Relaxed structures from a DFT study of W on Hf's site in HfO2 (P42/nmc)

They can include metastable forms and reference structures, such as a clean host or a free molecule. Learned potentials proposed many of the starting structures, and made any amorphous part.

A periodic cell (Hf19O40W, charge +2), relaxed in r2SCAN:
60
Lattice="3.5764 7.1528 -5.2019 3.5764 7.1528 5.2019 7.1528 -3.5764 -5.2019" pbc="T T T"
O 9.886 2.83 -8.085
O 7.986 4.428 -7.536
Hf 9.778 4.435 -6.516
Hf 6.226 4.45 -6.501
O 6.164 2.682 -5.461
O 9.919 2.677 -5.461
O 6.224 6.229 -5.51
O 13.353 9.871 -5.48
O 9.868 6.196 -5.402
O 8.008 0.936 -4.98
O 8.082 4.425 -4.979
O 4.346 4.45 -4.988
O 11.688 8.003 -4.923
O 8.03 8.025 -4.804
Hf 8.065 -0.815 -3.917
Hf 4.486 2.713 -3.875
Hf 8.054 2.68 -3.867
Hf 4.49 6.197 -3.947
Hf 8.038 6.177 -3.921
Hf 11.629 9.838 -3.925
Hf 8.035 9.899 -3.947
Hf 11.572 6.262 -3.819
O 6.266 6.049 -2.954
O 6.26 10.046 -2.953
O 9.838 2.546 -2.882
O 2.682 2.604 -2.906
O 6.264 2.813 -2.881
O 9.793 9.689 -2.882
O 6.326 -1.077 -2.818
O 9.776 6.445 -2.819
O 4.426 4.454 -2.378
O 8.1 11.639 -2.377
O 7.956 0.915 -2.347
O 8.146 4.45 -2.349
O 11.695 8.094 -2.337
O 4.556 0.847 -2.232
O 4.712 8.039 -2.115
O 7.811 8.06 -2.102
Hf 6.28 4.427 -1.387
Hf 6.247 11.669 -1.386
Hf 2.684 0.894 -1.325
Hf 2.725 4.487 -1.298
Hf 9.91 8.085 -1.322
Hf 6.289 0.838 -1.178
Hf 9.812 4.534 -1.177
W 6.263 8.048 -1.113
O 6.238 6.331 -0.388
O 6.254 9.763 -0.383
O 2.714 2.709 -0.307
O 6.313 2.651 -0.277
O 9.793 6.329 -0.198
O 4.585 4.489 0.212
O 7.976 4.52 0.277
O 0.903 0.918 0.392
O 7.868 8.041 0.413
O 4.613 8.052 0.397
Hf 4.463 6.228 1.324
Hf 8.107 6.255 1.391
O 6.263 6.337 2.294
O 4.39 8.095 2.966

A periodic cell (Hf19O40W, atomic moments summing to 1.9 μB), relaxed in r2SCAN:
60
Lattice="3.5764 7.1528 -5.2019 3.5764 7.1528 5.2019 7.1528 -3.5764 -5.2019" pbc="T T T"
O 9.845 2.714 -8.098
O 8.042 4.458 -7.514
Hf 6.271 4.468 -6.505
Hf 9.856 4.469 -6.512
O 6.257 2.69 -5.496
O 9.842 2.672 -5.496
O 6.254 6.249 -5.478
O 9.838 6.266 -5.502
O 13.397 9.844 -5.495
O 8.034 0.891 -4.912
O 4.429 4.466 -4.905
O 8.06 4.47 -4.912
O 8.033 8.047 -4.921
O 11.661 8.034 -4.912
Hf 8.057 -0.898 -3.904
Hf 4.469 2.675 -3.908
Hf 8.05 2.68 -3.9
Hf 11.623 6.248 -3.906
Hf 4.482 6.259 -3.895
Hf 8.041 6.258 -3.903
Hf 8.04 9.832 -3.895
Hf 11.624 9.832 -3.906
O 6.269 -0.936 -2.901
O 2.684 2.666 -2.886
O 6.257 2.697 -2.896
O 9.842 2.669 -2.896
O 6.262 6.229 -2.856
O 9.829 6.298 -2.901
O 9.829 9.8 -2.895
O 6.258 9.862 -2.857
O 4.482 0.885 -2.328
O 8.04 0.898 -2.311
O 4.461 4.471 -2.305
O 8.059 4.467 -2.311
O 4.517 8.04 -2.328
O 8.006 8.051 -2.328
O 11.634 8.057 -2.312
O 8.061 11.623 -2.304
Hf 2.686 0.892 -1.303
Hf 6.262 0.899 -1.303
Hf 2.676 4.47 -1.303
Hf 6.26 4.484 -1.297
Hf 9.838 4.46 -1.304
W 6.26 8.045 -1.299
Hf 9.819 8.045 -1.309
Hf 6.263 11.605 -1.297
O 2.69 2.688 -0.277
O 6.278 2.669 -0.293
O 9.837 6.247 -0.299
O 6.259 6.299 -0.277
O 6.266 9.791 -0.276
O 0.909 0.891 0.281
O 4.514 4.471 0.297
O 8.011 4.479 0.29
O 4.451 8.047 0.251
O 8.072 8.043 0.251
Hf 4.477 6.261 1.294
Hf 8.051 6.264 1.295
O 6.263 6.274 2.316
O 4.466 8.056 2.875

A periodic cell (Hf19O40W, charge -2), relaxed in r2SCAN:
60
Lattice="3.5764 7.1528 -5.2019 3.5764 7.1528 5.2019 7.1528 -3.5764 -5.2019" pbc="T T T"
O 9.844 2.903 -8.163
O 7.965 4.46 -7.53
Hf 9.992 4.529 -6.693
Hf 6.274 4.387 -6.354
O 9.513 6.279 -5.755
O 9.906 2.812 -5.534
O 6.394 6.275 -5.524
O 13.295 9.703 -5.463
O 6.31 2.521 -5.427
O 8.066 8.162 -4.946
O 8.273 0.904 -4.778
O 4.65 4.418 -4.766
O 7.901 4.394 -4.849
O 11.266 8.084 -4.821
Hf 4.32 2.427 -4.176
Hf 8.066 6.289 -4.087
Hf 8.065 -1.05 -4.026
Hf 11.615 9.882 -3.891
Hf 7.89 2.648 -3.804
Hf 4.562 6.159 -3.757
Hf 11.742 6.369 -3.783
Hf 8.004 9.899 -3.767
O 6.265 -1.136 -3.133
O 9.802 6.418 -3.051
O 9.897 2.61 -2.865
O 6.4 6.004 -2.948
O 6.175 10.031 -2.871
O 2.791 2.749 -2.754
O 6.073 2.736 -2.804
O 9.84 9.72 -2.835
O 4.418 0.75 -2.419
O 4.682 8.075 -2.367
O 8.135 4.285 -2.284
O 7.914 8.058 -2.336
O 11.726 8.098 -2.289
O 7.889 1.037 -2.237
O 4.429 4.808 -2.078
O 8.074 11.355 -2.112
Hf 6.198 11.64 -1.467
Hf 2.64 0.868 -1.354
Hf 6.312 4.554 -1.388
Hf 9.781 7.967 -1.439
Hf 6.149 1.087 -1.191
Hf 9.875 4.334 -1.246
Hf 2.683 4.461 -1.107
W 6.468 8.187 -0.897
O 10.317 6.192 -0.571
O 2.635 2.584 -0.238
O 6.191 2.887 -0.197
O 6.2 6.28 -0.196
O 6.069 10.094 -0.135
O 8.362 7.678 0.142
O 0.923 0.685 0.199
O 8.157 4.544 0.24
O 4.377 8.255 0.173
O 4.257 4.518 0.485
Hf 4.391 6.451 1.155
Hf 7.867 6.176 1.455
O 6.054 6.169 2.383
O 4.452 8.12 2.757

A periodic cell (Hf19O40W, charge -1, atomic moments summing to 1 μB), relaxed in r2SCAN:
60
Lattice="3.5764 7.1528 -5.2019 3.5764 7.1528 5.2019 7.1528 -3.5764 -5.2019" pbc="T T T"
O 9.805 2.842 -8.11
O 7.905 4.442 -7.57
Hf 9.837 4.517 -6.65
Hf 6.227 4.445 -6.342
O 9.465 6.317 -5.784
O 6.307 2.56 -5.457
O 9.786 2.793 -5.458
O 6.351 6.305 -5.472
O 13.376 9.688 -5.435
O 11.5 8.002 -4.984
O 8.032 8.19 -4.972
O 8.185 0.901 -4.867
O 7.929 4.449 -4.896
O 4.737 4.43 -4.651
Hf 8.007 -0.982 -4.039
Hf 4.517 2.49 -4.022
Hf 8.075 6.329 -4.049
Hf 8.048 2.679 -3.893
Hf 11.609 9.838 -3.906
Hf 11.802 6.34 -3.792
Hf 4.539 6.205 -3.713
Hf 7.945 9.877 -3.716
O 6.22 -1.169 -3.142
O 9.86 6.526 -3.139
O 6.397 6.145 -2.853
O 9.835 9.67 -2.907
O 9.917 2.582 -2.817
O 2.86 2.758 -2.767
O 6.175 2.791 -2.82
O 6.099 9.906 -2.805
O 4.456 0.792 -2.439
O 8.213 4.393 -2.36
O 7.879 0.981 -2.346
O 4.56 7.965 -2.318
O 7.931 8.1 -2.326
O 11.742 8.07 -2.347
O 4.48 4.803 -2.017
O 8.018 11.284 -2.02
Hf 9.798 7.99 -1.455
Hf 6.409 4.535 -1.401
Hf 6.098 11.569 -1.387
Hf 2.683 0.89 -1.299
Hf 6.175 1.064 -1.223
Hf 9.912 4.307 -1.228
Hf 2.702 4.476 -1.13
W 6.242 8.068 -1.094
O 10.192 6.202 -0.573
O 2.594 2.62 -0.238
O 6.279 2.838 -0.236
O 6.159 6.206 -0.163
O 6.345 9.912 -0.134
O 0.903 0.74 0.232
O 8.147 4.52 0.204
O 8.222 7.849 0.155
O 4.27 8.262 0.156
O 4.191 4.505 0.563
Hf 4.416 6.455 1.165
Hf 7.861 6.184 1.395
O 6.072 6.187 2.411
O 4.481 8.151 2.766

A periodic cell (Hf19O40W, charge -1, atomic moments summing to 2.8 μB), relaxed in r2SCAN:
60
Lattice="3.5764 7.1528 -5.2019 3.5764 7.1528 5.2019 7.1528 -3.5764 -5.2019" pbc="T T T"
O 9.833 2.727 -8.073
O 8.052 4.523 -7.471
Hf 9.946 4.481 -6.569
Hf 6.301 4.47 -6.417
O 6.238 2.642 -5.492
O 9.844 2.73 -5.496
O 9.83 6.218 -5.48
O 6.301 6.328 -5.517
O 13.412 9.775 -5.476
O 8.105 0.912 -4.884
O 4.593 4.513 -4.926
O 7.955 4.461 -4.863
O 11.5 8.046 -4.861
O 8.111 8.064 -4.897
Hf 8.094 -0.898 -3.927
Hf 4.431 2.734 -3.938
Hf 8.026 2.685 -3.854
Hf 4.466 6.278 -3.895
Hf 7.977 6.27 -3.919
Hf 11.548 6.272 -3.862
Hf 8.054 9.822 -3.881
Hf 11.622 9.823 -3.889
O 6.233 5.965 -2.979
O 6.269 10.139 -3.007
O 6.321 -0.955 -2.877
O 2.647 2.554 -2.95
O 9.855 2.639 -2.916
O 6.208 2.706 -2.904
O 9.755 6.314 -2.873
O 9.838 9.803 -2.866
O 4.516 0.85 -2.3
O 7.997 0.98 -2.269
O 4.345 4.38 -2.337
O 8.069 4.364 -2.252
O 4.601 8.025 -2.318
O 11.611 8.006 -2.293
O 7.92 8.088 -2.308
O 8.149 11.701 -2.337
Hf 2.667 0.896 -1.416
Hf 6.185 4.434 -1.413
Hf 6.298 11.65 -1.426
Hf 9.727 8.041 -1.35
Hf 6.256 0.909 -1.226
Hf 2.622 4.484 -1.216
Hf 9.81 4.451 -1.216
W 6.261 8.04 -0.951
O 2.612 2.625 -0.339
O 6.262 2.73 -0.265
O 6.231 6.066 -0.258
O 9.83 6.296 -0.282
O 6.327 10.011 -0.294
O 0.818 0.882 0.292
O 4.354 4.431 0.263
O 8.027 8.029 0.304
O 4.486 8.055 0.294
O 8.193 4.452 0.365
Hf 4.489 6.204 1.275
Hf 8.09 6.229 1.347
O 6.266 6.364 2.281
O 4.397 8.071 2.89

A periodic cell (Hf19O40W, charge +1, atomic moments summing to 1 μB), relaxed in r2SCAN:
60
Lattice="3.5764 7.1528 -5.2019 3.5764 7.1528 5.2019 7.1528 -3.5764 -5.2019" pbc="T T T"
O 9.86 2.791 -8.075
O 8.022 4.469 -7.512
Hf 9.862 4.444 -6.495
Hf 6.271 4.463 -6.487
O 6.208 2.702 -5.459
O 9.88 2.661 -5.46
O 6.246 6.249 -5.513
O 13.348 9.869 -5.473
O 9.85 6.231 -5.419
O 8.01 0.918 -4.932
O 8.078 4.444 -4.933
O 4.364 4.469 -4.939
O 8.04 8.037 -4.86
O 11.69 8.005 -4.9
Hf 8.078 -0.85 -3.914
Hf 4.481 2.709 -3.884
Hf 8.051 2.681 -3.861
Hf 4.484 6.24 -3.907
Hf 8.024 6.211 -3.915
Hf 11.627 9.837 -3.911
Hf 8.041 9.854 -3.905
Hf 11.552 6.259 -3.828
O 2.672 2.58 -2.927
O 9.847 2.567 -2.878
O 6.253 2.797 -2.877
O 6.264 6.036 -2.947
O 9.817 9.729 -2.87
O 6.26 10.059 -2.946
O 6.331 -1.03 -2.824
O 9.768 6.398 -2.825
O 4.548 0.865 -2.278
O 7.979 0.934 -2.311
O 4.409 4.433 -2.33
O 8.121 4.433 -2.314
O 11.656 8.052 -2.309
O 8.115 11.664 -2.33
O 4.647 7.995 -2.208
O 7.876 8.103 -2.201
Hf 6.261 4.426 -1.361
Hf 6.265 11.67 -1.362
Hf 2.685 0.893 -1.349
Hf 2.678 4.475 -1.283
Hf 9.82 8.074 -1.294
Hf 6.278 0.857 -1.206
Hf 9.823 4.509 -1.207
W 6.26 8.048 -1.125
O 6.21 6.325 -0.374
O 6.29 9.77 -0.37
O 2.69 2.689 -0.309
O 6.316 2.65 -0.268
O 9.817 6.287 -0.215
O 0.896 0.904 0.339
O 4.568 4.47 0.262
O 7.971 4.517 0.3
O 8.018 8.036 0.323
O 4.485 8.057 0.319
Hf 4.467 6.231 1.315
Hf 8.126 6.259 1.378
O 6.274 6.364 2.272
O 4.398 8.078 2.922

A periodic cell (Hf19O40W, charge -2), relaxed in r2SCAN:
60
Lattice="3.5764 7.1528 -5.2019 3.5764 7.1528 5.2019 7.1528 -3.5764 -5.2019" pbc="T T T"
O 9.712 2.837 -8.064
O 7.996 4.554 -7.536
Hf 10.008 4.525 -6.551
Hf 6.35 4.274 -6.34
O 6.549 6.223 -5.747
O 9.99 2.769 -5.527
O 9.657 6.26 -5.542
O 6.379 2.456 -5.361
O 13.33 9.781 -5.399
O 4.56 4.466 -5.062
O 7.996 4.339 -4.864
O 8.132 8.16 -4.927
O 8.42 0.875 -4.576
O 11.155 8.14 -4.578
Hf 4.243 2.535 -4.253
Hf 8.003 6.277 -4.076
Hf 8.181 -1.089 -3.983
Hf 8.08 9.914 -3.884
Hf 11.558 10.005 -3.936
Hf 4.347 6.179 -3.825
Hf 11.611 6.339 -3.763
Hf 4.622 -0.894 -3.718
Hf 7.906 2.643 -3.684
O 6.226 5.837 -3.203
O 6.466 -0.967 -2.87
O 2.728 2.55 -2.862
O 9.916 2.698 -2.865
O 9.709 6.183 -2.863
O 6.044 2.727 -2.828
O 9.818 9.746 -2.735
O 6.326 9.967 -2.746
O 7.866 7.842 -2.459
O 4.638 8.002 -2.406
O 8.271 11.754 -2.426
O 4.581 0.753 -2.321
O 4.249 4.62 -2.33
O 8.015 4.272 -2.212
O 11.607 7.835 -2.078
O 8.047 1.194 -2.014
Hf 2.711 0.852 -1.452
Hf 6.096 4.583 -1.47
Hf 9.623 7.937 -1.407
Hf 6.454 11.723 -1.45
Hf 9.807 4.45 -1.3
Hf 6.253 1.049 -1.138
Hf 2.612 4.477 -1.098
W 6.421 8.343 -1.05
O 6.061 6.396 -0.567
O 10.139 6.238 -0.281
O 2.708 2.592 -0.235
O 6.246 2.905 -0.188
O 5.935 10.231 -0.13
O 8.15 7.783 0.137
O 1.002 0.704 0.197
O 4.437 8.223 0.213
O 4.41 4.496 0.265
O 8.171 4.618 0.289
Hf 4.482 6.376 1.166
O 6.287 6.58 2.036
O 4.43 8.103 2.842

A periodic cell (Hf19O40W, charge -3, atomic moments summing to 0.9 μB), relaxed in r2SCAN:
60
Lattice="3.5764 7.1528 -5.2019 3.5764 7.1528 5.2019 7.1528 -3.5764 -5.2019" pbc="T T T"
O 9.852 2.888 -8.22
O 7.957 4.463 -7.574
Hf 9.978 4.522 -6.783
Hf 6.246 4.41 -6.359
O 9.516 6.246 -5.791
O 9.947 2.824 -5.577
O 6.442 6.302 -5.497
O 13.198 9.67 -5.52
O 6.295 2.532 -5.417
O 8.234 0.895 -4.852
O 7.912 4.352 -4.916
O 11.242 8.066 -4.855
O 8.14 8.139 -4.834
O 4.772 4.468 -4.695
Hf 8.019 -1.097 -4.089
Hf 4.345 2.484 -4.101
Hf 8.116 6.205 -4.115
Hf 11.616 9.876 -3.921
Hf 7.868 2.617 -3.846
Hf 11.797 6.398 -3.768
Hf 4.639 6.201 -3.702
Hf 7.963 9.852 -3.677
O 6.229 -1.156 -3.19
O 9.813 6.504 -3.081
O 6.073 10.114 -2.961
O 9.905 2.594 -2.89
O 6.485 6.07 -2.908
O 6.09 2.757 -2.779
O 9.862 9.74 -2.833
O 2.831 2.847 -2.684
O 4.637 8.064 -2.489
O 8.185 4.318 -2.391
O 4.406 0.727 -2.35
O 7.808 1.045 -2.289
O 11.749 8.123 -2.316
O 7.902 8.269 -2.146
O 4.482 4.857 -2.029
O 8.024 11.252 -2.018
Hf 6.11 11.614 -1.533
Hf 2.593 0.832 -1.398
Hf 6.393 4.536 -1.419
Hf 9.8 7.988 -1.432
Hf 9.871 4.291 -1.263
Hf 6.121 1.088 -1.144
Hf 2.722 4.419 -1.093
O 10.317 6.17 -0.626
W 6.475 8.183 -0.583
O 2.616 2.51 -0.249
O 6.197 2.91 -0.189
O 6.18 6.107 -0.128
O 6.149 10.218 -0.08
O 0.872 0.617 0.111
O 4.437 8.291 0.116
O 8.188 4.552 0.178
O 8.417 7.684 0.234
O 4.154 4.478 0.55
Hf 4.394 6.442 1.1
Hf 7.789 6.183 1.441
O 5.969 6.084 2.471
O 4.435 8.147 2.688

A periodic cell (Hf19O40W, charge -4), relaxed in r2SCAN:
60
Lattice="3.5764 7.1528 -5.2019 3.5764 7.1528 5.2019 7.1528 -3.5764 -5.2019" pbc="T T T"
O 9.877 2.573 -8.216
O 8.014 4.276 -7.539
Hf 9.844 4.42 -6.677
Hf 6.31 4.621 -6.293
O 13.771 9.794 -5.666
O 6.596 2.733 -5.636
O 9.539 2.749 -5.639
O 10.167 6.164 -5.63
O 6.266 6.503 -5.342
O 11.668 8.085 -4.952
O 8.124 0.817 -4.888
O 8.023 4.69 -4.907
O 8.34 7.982 -4.771
O 4.815 4.485 -4.74
Hf 11.754 6.043 -4.173
Hf 8.05 2.724 -4.039
Hf 4.47 6.407 -4.006
Hf 7.861 9.836 -3.856
Hf 7.894 -0.908 -3.844
Hf 11.498 9.783 -3.797
Hf 4.259 2.755 -3.733
Hf 7.976 6.334 -3.668
O 9.836 2.608 -3.007
O 6.258 2.823 -3.022
O 9.671 9.69 -2.954
O 6.11 -0.772 -2.863
O 9.909 6.263 -2.928
O 6.116 10.075 -2.898
O 6.152 6.05 -2.831
O 2.431 2.85 -2.71
O 4.35 8.069 -2.602
O 8.12 4.472 -2.374
O 7.915 1.036 -2.334
O 4.441 1.176 -2.183
O 7.858 8.001 -2.164
O 11.562 8.292 -2.24
O 8.113 11.618 -2.218
O 4.382 4.254 -2.133
Hf 6.277 4.364 -1.516
Hf 2.596 0.935 -1.438
Hf 9.754 8.134 -1.361
Hf 6.156 11.669 -1.449
Hf 9.855 4.51 -1.308
Hf 6.229 0.872 -1.213
Hf 2.58 4.425 -1.192
W 6.467 7.866 -0.355
O 6.282 2.745 -0.298
O 9.806 6.313 -0.33
O 2.793 2.523 -0.225
O 6.418 10.059 -0.217
O 6.121 5.753 -0.033
O 0.822 1.034 0.098
O 4.465 7.725 0.114
O 8.342 4.346 0.251
O 8.406 8.256 0.395
O 4.054 4.473 0.458
Hf 7.946 6.276 1.082
Hf 4.654 6.135 1.463
O 6.406 6.164 2.591
O 4.458 7.951 2.706

A periodic cell (Hf19O40W, charge +2), relaxed in HSE06:
60
Lattice="3.5764 7.1528 -5.2019 3.5764 7.1528 5.2019 7.1528 -3.5764 -5.2019" pbc="T T T"
O 9.89 2.833 -8.063
O 7.988 4.429 -7.553
Hf 6.227 4.447 -6.501
Hf 9.784 4.436 -6.516
O 6.226 6.231 -5.496
O 13.353 9.872 -5.46
O 6.164 2.679 -5.44
O 9.919 2.681 -5.44
O 9.867 6.195 -5.381
O 8.014 0.938 -4.999
O 4.346 4.447 -5.004
O 8.077 4.423 -4.998
O 11.694 8.001 -4.942
O 8.033 8.026 -4.825
Hf 8.071 -0.812 -3.919
Hf 4.488 2.708 -3.873
Hf 8.052 2.68 -3.864
Hf 4.491 6.196 -3.948
Hf 8.031 6.175 -3.923
Hf 11.629 9.838 -3.924
Hf 8.034 9.901 -3.946
Hf 11.566 6.261 -3.815
O 2.68 2.604 -2.891
O 9.837 2.552 -2.861
O 6.263 2.809 -2.86
O 6.264 6.044 -2.942
O 9.789 9.686 -2.861
O 6.26 10.053 -2.941
O 6.334 -1.078 -2.796
O 9.767 6.446 -2.798
O 7.957 0.916 -2.364
O 8.146 4.448 -2.366
O 4.422 4.451 -2.394
O 11.693 8.092 -2.353
O 8.104 11.641 -2.393
O 4.559 0.846 -2.254
O 4.743 8.037 -2.127
O 7.782 8.061 -2.115
Hf 6.279 4.43 -1.386
Hf 6.249 11.666 -1.386
Hf 2.684 0.893 -1.33
Hf 2.723 4.489 -1.298
Hf 9.905 8.083 -1.319
Hf 6.291 0.836 -1.179
Hf 9.811 4.534 -1.177
W 6.262 8.048 -1.107
O 6.237 6.349 -0.382
O 6.256 9.745 -0.378
O 6.313 2.649 -0.256
O 2.714 2.707 -0.293
O 9.794 6.329 -0.177
O 4.587 4.493 0.195
O 7.971 4.523 0.259
O 0.902 0.918 0.373
O 7.864 8.038 0.389
O 4.617 8.054 0.375
Hf 4.46 6.232 1.328
Hf 8.113 6.257 1.394
O 6.265 6.339 2.309
O 4.386 8.095 2.945

A periodic cell (Hf19O40W, charge +1, net moment 1 μB), relaxed in HSE06:
60
Lattice="3.5764 7.1528 -5.2019 3.5764 7.1528 5.2019 7.1528 -3.5764 -5.2019" pbc="T T T"
O 9.861 2.791 -8.053
O 8.023 4.468 -7.531
Hf 9.866 4.448 -6.495
Hf 6.271 4.459 -6.487
O 6.247 6.247 -5.496
O 13.35 9.87 -5.451
O 6.206 2.7 -5.439
O 9.883 2.664 -5.441
O 9.847 6.235 -5.4
O 8.01 0.92 -4.952
O 8.079 4.443 -4.953
O 4.365 4.467 -4.958
O 8.036 8.039 -4.876
O 11.695 8.003 -4.922
Hf 8.081 -0.85 -3.915
Hf 4.481 2.705 -3.885
Hf 8.05 2.681 -3.86
Hf 4.486 6.238 -3.904
Hf 8.02 6.212 -3.917
Hf 11.626 9.837 -3.911
Hf 8.038 9.856 -3.902
Hf 11.551 6.26 -3.827
O 2.671 2.581 -2.911
O 9.847 2.574 -2.858
O 6.251 2.791 -2.857
O 6.264 6.037 -2.929
O 6.259 10.06 -2.928
O 6.335 -1.029 -2.805
O 9.764 6.397 -2.806
O 9.815 9.73 -2.849
O 4.548 0.864 -2.295
O 7.98 0.936 -2.331
O 4.406 4.432 -2.349
O 8.12 4.43 -2.333
O 11.654 8.052 -2.328
O 8.118 11.664 -2.349
O 4.666 7.999 -2.216
O 7.858 8.099 -2.21
Hf 6.259 4.43 -1.361
Hf 6.266 11.666 -1.362
Hf 2.685 0.893 -1.346
Hf 2.677 4.479 -1.284
Hf 9.815 8.07 -1.293
Hf 6.281 0.86 -1.21
Hf 9.821 4.505 -1.21
W 6.261 8.048 -1.119
O 6.208 6.339 -0.366
O 6.294 9.756 -0.362
O 2.69 2.691 -0.293
O 6.314 2.649 -0.248
O 9.82 6.283 -0.198
O 4.568 4.472 0.243
O 0.9 0.902 0.324
O 7.968 4.518 0.278
O 8.016 8.031 0.302
O 4.49 8.062 0.299
Hf 4.466 6.235 1.316
Hf 8.127 6.257 1.379
O 6.275 6.364 2.288
O 4.398 8.078 2.905

A periodic cell (Hf19O40W, net moment 2 μB), relaxed in HSE06:
60
Lattice="3.5764 7.1528 -5.2019 3.5764 7.1528 5.2019 7.1528 -3.5764 -5.2019" pbc="T T T"
O 9.844 2.715 -8.078
O 8.042 4.461 -7.533
Hf 6.272 4.468 -6.501
Hf 9.86 4.467 -6.511
O 6.256 2.69 -5.477
O 9.841 2.67 -5.477
O 6.254 6.249 -5.459
O 9.837 6.266 -5.482
O 13.4 9.843 -5.477
O 8.034 0.891 -4.931
O 4.431 4.468 -4.924
O 8.062 4.471 -4.931
O 8.032 8.045 -4.942
O 11.659 8.034 -4.93
Hf 8.057 -0.899 -3.903
Hf 4.466 2.673 -3.914
Hf 8.049 2.681 -3.902
Hf 11.63 6.248 -3.914
Hf 4.482 6.261 -3.892
Hf 8.04 6.26 -3.901
Hf 8.04 9.826 -3.894
Hf 11.625 9.833 -3.909
O 6.266 -0.934 -2.881
O 2.684 2.666 -2.865
O 6.255 2.698 -2.876
O 9.843 2.668 -2.876
O 9.832 6.297 -2.882
O 9.829 9.802 -2.875
O 6.262 6.235 -2.833
O 6.259 9.857 -2.833
O 4.483 0.884 -2.349
O 8.04 0.897 -2.331
O 4.463 4.47 -2.324
O 8.06 4.467 -2.331
O 4.527 8.042 -2.343
O 7.995 8.049 -2.343
O 11.632 8.055 -2.331
O 8.06 11.623 -2.325
Hf 2.687 0.893 -1.302
Hf 6.263 0.901 -1.3
Hf 2.676 4.47 -1.302
Hf 6.262 4.488 -1.292
Hf 9.837 4.46 -1.301
W 6.261 8.043 -1.296
Hf 9.815 8.046 -1.308
Hf 6.261 11.602 -1.29
O 2.69 2.689 -0.256
O 6.276 2.671 -0.274
O 9.838 6.247 -0.28
O 6.258 6.308 -0.263
O 6.266 9.781 -0.264
O 4.456 8.047 0.228
O 8.066 8.044 0.228
O 0.911 0.891 0.261
O 4.512 4.469 0.278
O 8.013 4.479 0.272
Hf 4.479 6.264 1.286
Hf 8.046 6.266 1.287
O 6.26 6.274 2.338
O 4.465 8.055 2.854

A periodic cell (Hf19O40W, charge -1, net moment 3 μB), relaxed in HSE06:
60
Lattice="3.5764 7.1528 -5.2019 3.5764 7.1528 5.2019 7.1528 -3.5764 -5.2019" pbc="T T T"
O 9.831 2.726 -8.054
O 8.053 4.519 -7.49
Hf 9.951 4.48 -6.567
Hf 6.3 4.471 -6.412
O 6.234 2.638 -5.472
O 9.848 2.731 -5.477
O 9.833 6.214 -5.462
O 6.303 6.33 -5.498
O 13.41 9.774 -5.458
O 8.101 0.911 -4.902
O 4.592 4.51 -4.943
O 7.958 4.462 -4.881
O 11.499 8.046 -4.878
O 8.108 8.067 -4.918
Hf 8.086 -0.902 -3.929
Hf 4.424 2.736 -3.934
Hf 8.032 2.686 -3.856
Hf 4.463 6.277 -3.897
Hf 7.987 6.273 -3.922
Hf 11.549 6.271 -3.861
Hf 8.055 9.822 -3.885
Hf 11.622 9.82 -3.892
O 6.237 5.972 -2.97
O 6.266 10.131 -2.995
O 6.318 -0.952 -2.859
O 2.646 2.558 -2.928
O 9.856 2.637 -2.895
O 6.211 2.709 -2.884
O 9.756 6.31 -2.855
O 9.837 9.803 -2.847
O 4.348 4.387 -2.355
O 8.147 11.695 -2.353
O 4.518 0.854 -2.317
O 7.997 0.98 -2.289
O 8.067 4.366 -2.269
O 4.612 8.024 -2.337
O 11.61 8.006 -2.306
O 7.905 8.086 -2.327
Hf 2.666 0.897 -1.418
Hf 6.182 4.444 -1.411
Hf 9.721 8.038 -1.353
Hf 6.295 11.644 -1.421
Hf 6.257 0.906 -1.223
Hf 2.626 4.485 -1.212
Hf 9.813 4.452 -1.218
W 6.259 8.039 -0.956
O 2.613 2.625 -0.317
O 9.828 6.298 -0.263
O 6.317 9.993 -0.277
O 6.265 2.734 -0.249
O 6.237 6.083 -0.243
O 4.354 4.433 0.25
O 0.821 0.88 0.274
O 8.193 4.451 0.348
O 8.011 8.031 0.281
O 4.505 8.056 0.273
Hf 4.491 6.207 1.277
Hf 8.086 6.233 1.346
O 6.267 6.36 2.301
O 4.397 8.067 2.873

A periodic cell (Hf19O40W, charge -2), relaxed in HSE06:
60
Lattice="3.5764 7.1528 -5.2019 3.5764 7.1528 5.2019 7.1528 -3.5764 -5.2019" pbc="T T T"
O 9.844 2.897 -8.152
O 7.96 4.464 -7.545
Hf 9.988 4.53 -6.699
Hf 6.267 4.393 -6.351
O 9.521 6.275 -5.741
O 9.902 2.815 -5.522
O 6.385 6.281 -5.507
O 6.302 2.523 -5.413
O 13.293 9.706 -5.449
O 8.063 8.161 -4.955
O 7.903 4.397 -4.863
O 8.261 0.907 -4.795
O 4.651 4.415 -4.771
O 11.273 8.075 -4.838
Hf 4.324 2.419 -4.175
Hf 8.065 6.288 -4.085
Hf 8.062 -1.05 -4.025
Hf 11.619 9.878 -3.893
Hf 7.892 2.65 -3.808
Hf 4.565 6.164 -3.754
Hf 11.747 6.363 -3.782
Hf 8.004 9.894 -3.76
O 6.259 -1.126 -3.125
O 9.803 6.414 -3.041
O 9.902 2.613 -2.856
O 6.401 6.017 -2.932
O 6.173 10.021 -2.858
O 6.068 2.736 -2.794
O 9.844 9.724 -2.821
O 2.794 2.745 -2.743
O 4.421 0.751 -2.424
O 4.688 8.07 -2.377
O 7.894 1.032 -2.254
O 8.129 4.286 -2.3
O 7.904 8.068 -2.332
O 11.73 8.093 -2.309
O 4.431 4.805 -2.083
O 8.071 11.363 -2.125
Hf 6.198 11.639 -1.467
Hf 2.637 0.87 -1.356
Hf 6.312 4.548 -1.387
Hf 9.784 7.968 -1.441
Hf 6.154 1.083 -1.192
Hf 9.869 4.335 -1.247
Hf 2.685 4.461 -1.104
W 6.464 8.182 -0.889
O 10.313 6.192 -0.563
O 2.635 2.584 -0.228
O 6.196 2.877 -0.178
O 6.205 6.284 -0.189
O 6.089 10.082 -0.133
O 8.344 7.685 0.129
O 4.395 8.253 0.148
O 0.917 0.686 0.182
O 8.156 4.545 0.224
O 4.264 4.518 0.477
Hf 4.398 6.457 1.15
Hf 7.857 6.18 1.455
O 6.054 6.171 2.407
O 4.448 8.123 2.744
